Relaxed structures: V3Sn

In V3Sn, every V atom was replaced by Cr, Mn or W. Each began in the structure of V3Sn, and the atoms and the lattice relaxed within its symmetry.

V3Sn (Pm-3n), relaxed in LDA (VASP):
{"group": "Pm-3n", "cell": {"a": 4.865}, "sites": [["Sn", "2a", 0, 0, 0], ["V", "6c", 0, 0.5, 0.25]]}

V3Sn (Pm-3n), relaxed in r2SCAN+rVV10 (our DFT code):
{"group": "Pm-3n", "cell": {"a": 4.921}, "sites": [["Sn", "2a", 0, 0, 0], ["V", "6c", 0, 0.5, 0.25]]}

V3Sn (Pm-3n), relaxed in HSE06 (our DFT code):
{"group": "Pm-3n", "cell": {"a": 4.91}, "sites": [["Sn", "2a", 0, 0, 0], ["V", "6c", 0, 0.5, 0.25]]}

Cr3Sn (Pm-3n), relaxed in LDA (VASP):
{"group": "Pm-3n", "cell": {"a": 4.694}, "sites": [["Cr", "6c", 0, 0.5, 0.25], ["Sn", "2a", 0, 0, 0]]}

Cr3Sn (Pm-3n), relaxed in r2SCAN+rVV10 (our DFT code):
{"group": "Pm-3n", "cell": {"a": 4.743}, "sites": [["Cr", "6c", 0, 0.5, 0.25], ["Sn", "2a", 0, 0, 0]]}

Cr3Sn (Pm-3n), relaxed in HSE06 (our DFT code):
{"group": "Pm-3n", "cell": {"a": 4.722}, "sites": [["Cr", "6c", 0, 0.5, 0.25], ["Sn", "2a", 0, 0, 0]]}

Mn3Sn (Pm-3n), spin-polarized, not the ground state, relaxed in LDA (VASP) (doubtful):
{"group": "Pm-3n", "cell": {"a": 4.642}, "sites": [["Mn", "6c", 0, 0.5, 0.25], ["Sn", "2a", 0, 0, 0]]}

Mn3Sn (Pm-3n), spin-polarized, not the ground state, relaxed in HSE06 (our DFT code):
{"group": "Pm-3n", "cell": {"a": 5.292}, "sites": [["Mn", "6c", 0, 0.5, 0.25], ["Sn", "2a", 0, 0, 0]]}

W3Sn (Pm-3n), relaxed in LDA (VASP):
{"group": "Pm-3n", "cell": {"a": 5.061}, "sites": [["Sn", "2a", 0, 0, 0], ["W", "6c", 0, 0.5, 0.25]]}

W3Sn (Pm-3n), relaxed in r2SCAN+rVV10 (our DFT code):
{"group": "Pm-3n", "cell": {"a": 5.097}, "sites": [["Sn", "2a", 0, 0, 0], ["W", "6c", 0, 0.5, 0.25]]}

Mn3Sn (Pm-3n), held on the lattice of V3Sn, spin-polarized, relaxed in r2SCAN (our DFT code):
{"group": "Pm-3n", "cell": {"a": 4.935}, "sites": [["Mn", "6c", 0, 0.5, 0.25], ["Sn", "2a", 0, 0, 0]]}

Mn3Sn (Pm-3n), held on the lattice of V3Sn, spin-polarized, relaxed in PBEsol (our DFT code):
{"group": "Pm-3n", "cell": {"a": 4.9}, "sites": [["Mn", "6c", 0, 0.5, 0.25], ["Sn", "2a", 0, 0, 0]]}

Mn3Sn (Pm-3n), held on the lattice of V3Sn, spin-polarized, relaxed in LDA (VASP) (doubtful):
{"group": "Pm-3n", "cell": {"a": 4.865}, "sites": [["Mn", "6c", 0, 0.5, 0.25], ["Sn", "2a", 0, 0, 0]]}

Mn3Sn (Pm-3n), held on the lattice of V3Sn, spin-polarized, relaxed in r2SCAN+rVV10 (our DFT code):
{"group": "Pm-3n", "cell": {"a": 4.921}, "sites": [["Mn", "6c", 0, 0.5, 0.25], ["Sn", "2a", 0, 0, 0]]}

Mn3Sn (Pm-3n), held on the lattice of V3Sn, spin-polarized, relaxed in HSE06 (our DFT code):
{"group": "Pm-3n", "cell": {"a": 4.91}, "sites": [["Mn", "6c", 0, 0.5, 0.25], ["Sn", "2a", 0, 0, 0]]}
